Relaxed structures: SrMnPdAs2

Films of SrMnPdAs2 with (100) faces were cut to different thicknesses. Each has the bulk's composition, and bare surfaces. The in-plane lattice was held at the bulk's, and all atoms relaxed.

SrMnPdAs2 (I-4m2), spin-polarized, relaxed in r2SCAN:
{"group": "I-4m2", "cell": {"a": 4.193, "c": 11.769}, "sites": [["As", "4e", 0, 0, 0.3723], ["Mn", "2c", 0, 0.5, 0.25], ["Pd", "2d", 0, 0.5, 0.75], ["Sr", "2a", 0, 0, 0]]}

The (100) surface of SrMnPdAs2 (I-4m2), 4.2 Å film, spin-polarized, relaxed in PBEsol:
10
Lattice="4.1647 0 0 0 11.2479 0 0 0 15.0824" pbc="T T F"
As 2.082 2.046 4.9
Mn 0 2.977 5.645
Sr 0 0.109 6.821
As 2.082 9.096 7.043
Pd 2.082 2.644 7.234
Pd 0 8.268 7.848
As 0 3.472 8.04
Sr 2.082 5.733 8.261
Mn 2.082 8.601 9.437
As 0 7.67 10.182

The (100) surface of SrMnPdAs2 (I-4m2), 4.2 Å film, spin-polarized, relaxed in r2SCAN:
10
Lattice="4.1933 0 0 0 11.7688 0 0 0 15.0824" pbc="T T F"
As 2.097 1.876 4.891
Mn 0 3.058 5.446
Sr 0 0.188 6.842
Pd 2.097 2.909 7.122
As 2.097 9.623 7.191
As 0 3.739 7.891
Pd 0 8.793 7.96
Sr 2.097 6.073 8.24
Mn 2.097 8.942 9.637
As 0 7.76 10.191

The (100) surface of SrMnPdAs2 (I-4m2), 6.2 Å film, spin-polarized, relaxed in PBEsol:
15
Lattice="4.1647 0 0 0 11.2479 0 0 0 17.1647" pbc="T T F"
As 2.082 1.847 6.195
Sr 2.082 5.547 6.507
As 2.082 9.642 6.577
Mn 0 2.76 6.737
Pd 0 8.469 6.722
Pd 2.082 2.731 8.582
As 0 4.197 8.582
As 0 6.977 8.582
Mn 2.082 8.335 8.582
Sr 0 11.214 8.582
Mn 0 2.76 10.427
Pd 0 8.469 10.443
As 2.082 9.642 10.588
Sr 2.082 5.547 10.657
As 2.082 1.847 10.97

The (100) surface of SrMnPdAs2 (I-4m2), 6.2 Å film, spin-polarized, relaxed in r2SCAN (doubtful):
15
Lattice="4.1933 0 0 0 11.7688 0 0 0 17.1647" pbc="T T F"
As 2.097 2.018 6.072
As 2.097 10.004 6.414
Sr 2.097 5.886 6.567
Pd 0 8.816 6.687
Mn 0 2.88 6.893
Pd 2.097 2.475 8.582
As 0 4.71 8.582
As 0 7.305 8.582
Mn 2.097 8.818 8.582
Sr 0 11.637 8.582
Mn 0 2.88 10.272
Pd 0 8.816 10.478
Sr 2.097 5.886 10.598
As 2.097 10.004 10.751
As 2.097 2.018 11.092

The (100) surface of SrMnPdAs2 (I-4m2), 8.3 Å film, spin-polarized, relaxed in PBEsol:
20
Lattice="4.1647 0 0 0 11.2479 0 0 0 19.2471" pbc="T T F"
As 2.082 2.361 5.875
Mn 0 3.124 6.623
Sr 2.082 5.725 6.591
As 2.082 9.228 6.734
Pd 0 8.115 7.103
Sr 0 0.076 7.776
Pd 2.082 2.889 8.329
As 0 4.183 8.747
Mn 2.082 8.095 8.873
As 0 6.819 9.123
As 2.082 1.195 10.124
Mn 0 2.471 10.374
As 2.082 9.807 10.501
Pd 0 8.513 10.918
Sr 2.082 5.7 11.471
Pd 2.082 2.491 12.144
As 0 3.604 12.513
Mn 2.082 8.748 12.624
Sr 0 0.101 12.656
As 0 7.985 13.372
